La2Zn3Cd5 (C2)

This crystal was modelled from LaZn4 (Cmcm) by replacing 62.5% of the Zn by Ag in an ordered pattern, then replacing Ag by Cd.

How was it computed?
The geometry is from r2SCAN (VASP, 450 eV cutoff) under symmetry constraints. Single-point runs followed with v2-sregTM (VASP). Values from PBEsol (VASP) and the machine-learned potential MACE-MPA-0 follow a separate relaxation.

Computing times, on virtual CPUs of a shared Intel Xeon server
Method | k-points | One run
r2SCAN (VASP) | 6×6×5 | not given
r2SCAN (GPAW) | 6×6×5 | 18 min on 8 CPUs
PBEsol (VASP) | 6×6×5 | not given
v2-sregTM (VASP) | 6×6×5 | not given
MACE-MPA-0 | n/a | under 1 s on 1 CPU
One run is the wall time to compute the 10-atom cell from scratch, at fixed geometry with those k-points, plus any analysis of its bands, orbitals and charges, which differs between methods.

v2-sregTM is a simplified and regularised form of Tao and Mo's meta-GGA. The density of states is a broadened average over interpolated bands, and can be 20% or more from the value at the Fermi level itself.

Where are the atoms?
data_La2Zn3Cd5
_symmetry_space_group_name_H-M 'C2'
_symmetry_Int_Tables_number 5
_cell_length_a 11.018
_cell_length_b 6.726
_cell_length_c 6.297
_cell_angle_alpha 90
_cell_angle_beta 90.98
_cell_angle_gamma 90
loop_
_atom_site_label
_atom_site_fract_x
_atom_site_fract_y
_atom_site_fract_z
Cd1 0.1591 0.5107 0.2564
Cd2 0.4082 0.4887 0.2711
Zn1 0 0.3021 0.5
Zn2 0 0.6889 0.5
Zn3 0 0.7133 0
Cd3 0 0.2886 0
La1 0.2311 0.0041 0.2412

What is known of its stability?
At 0 K, MACE-MPA-0 finds a vibration that is very soft or unstable.

What does the calculation predict?
Property | r2SCAN | PBEsol | MACE-MPA-0 | v2-sregTM
Formation energy (eV/atom) | −0.287 | −0.236 | −0.235 | n/a
Volume per atom (Å³) | 23.33 | 22.56 | 24.05 | n/a
Density of states at E_F (states/eV per atom) | 0.49 | 0.55 | n/a | 0.56

It has no band gap in r2SCAN.